Relaxed structures: Ba2SrIn

In Ba2SrIn, one Sr atom in 8 was replaced by La or Eu. All runs used one cell of 32 atoms, in which the atoms and the lattice relaxed.

Ba2SrIn (P4/mmm), relaxed in PBEsol:
{"group": "P4/mmm", "cell": {"a": 4.253, "c": 10.205}, "sites": [["Ba", "2g", 0, 0, 0.3123], ["In", "1d", 0.5, 0.5, 0.5], ["Sr", "1c", 0.5, 0.5, 0]]}

Ba2SrIn (P4/mmm), relaxed in HSE06:
{"group": "P4/mmm", "cell": {"a": 4.36, "c": 10.629}, "sites": [["Ba", "2g", 0, 0, 0.3147], ["In", "1d", 0.5, 0.5, 0.5], ["Sr", "1c", 0.5, 0.5, 0]]}

La substituting for Sr in Ba2SrIn (P4/mmm), 1 in 8, relaxed in PBEsol:
{"group": "I4/mmm", "cell": {"a": 11.937, "c": 20.373}, "sites": [["Ba", "16n", 0, 0.2445, 0.1541], ["Ba", "16n", 0, 0.2508, 0.3451], ["In", "4d", 0, 0.5, 0.25], ["In", "4e", 0, 0, 0.2529], ["In", "8f", 0.25, 0.25, 0.25], ["La", "2a", 0, 0, 0], ["Sr", "2b", 0, 0, 0.5], ["Sr", "4c", 0, 0.5, 0], ["Sr", "8h", 0.242, 0.242, 0]]}

La substituting for Sr in Ba2SrIn (P4/mmm), 1 in 8, relaxed in r2SCAN:
{"group": "I4/mmm", "cell": {"a": 12.215, "c": 21.301}, "sites": [["Ba", "16n", 0, 0.2461, 0.1565], ["Ba", "16n", 0, 0.2504, 0.3424], ["In", "4d", 0, 0.5, 0.25], ["In", "4e", 0, 0, 0.2514], ["In", "8f", 0.25, 0.25, 0.25], ["La", "2a", 0, 0, 0], ["Sr", "2b", 0, 0, 0.5], ["Sr", "4c", 0, 0.5, 0], ["Sr", "8h", 0.2431, 0.2431, 0]]}

La substituting for Sr in Ba2SrIn (P4/mmm), 1 in 8, relaxed in HSE06:
{"group": "I4/mmm", "cell": {"a": 12.28, "c": 21.17}, "sites": [["Ba", "16n", 0, 0.247, 0.1552], ["Ba", "16n", 0, 0.2498, 0.3425], ["In", "4d", 0, 0.5, 0.25], ["In", "4e", 0, 0, 0.2493], ["In", "8f", 0.25, 0.25, 0.25], ["La", "2a", 0, 0, 0], ["Sr", "2b", 0, 0, 0.5], ["Sr", "4c", 0, 0.5, 0], ["Sr", "8h", 0.245, 0.245, 0]]}

Eu substituting for Sr in Ba2SrIn (P4/mmm), 1 in 8, spin-polarized, relaxed in PBEsol:
{"group": "I4/mmm", "cell": {"a": 12.005, "c": 20.357}, "sites": [["Ba", "16n", 0, 0.2483, 0.1555], ["Ba", "16n", 0, 0.2504, 0.3444], ["Eu", "2a", 0, 0, 0], ["In", "4d", 0, 0.5, 0.25], ["In", "4e", 0, 0, 0.2511], ["In", "8f", 0.25, 0.25, 0.25], ["Sr", "2b", 0, 0, 0.5], ["Sr", "4c", 0, 0.5, 0], ["Sr", "8h", 0.2473, 0.2473, 0]]}

Eu substituting for Sr in Ba2SrIn (P4/mmm), 1 in 8, spin-polarized, relaxed in r2SCAN:
{"group": "I4/mmm", "cell": {"a": 12.276, "c": 21.264}, "sites": [["Ba", "16n", 0, 0.2481, 0.1579], ["Ba", "16n", 0, 0.2504, 0.3426], ["Eu", "2a", 0, 0, 0], ["In", "4d", 0, 0.5, 0.25], ["In", "4e", 0, 0, 0.2519], ["In", "8f", 0.25, 0.25, 0.25], ["Sr", "2b", 0, 0, 0.5], ["Sr", "4c", 0, 0.5, 0], ["Sr", "8h", 0.2466, 0.2466, 0]]}

Eu substituting for Sr in Ba2SrIn (P4/mmm), 1 in 8, spin-polarized, relaxed in HSE06:
{"group": "I4/mmm", "cell": {"a": 12.322, "c": 21.239}, "sites": [["Ba", "16n", 0, 0.2495, 0.1572], ["Ba", "16n", 0, 0.2501, 0.3428], ["Eu", "2a", 0, 0, 0], ["In", "4d", 0, 0.5, 0.25], ["In", "4e", 0, 0, 0.2501], ["In", "8f", 0.25, 0.25, 0.25], ["Sr", "2b", 0, 0, 0.5], ["Sr", "4c", 0, 0.5, 0], ["Sr", "8h", 0.2492, 0.2492, 0]]}
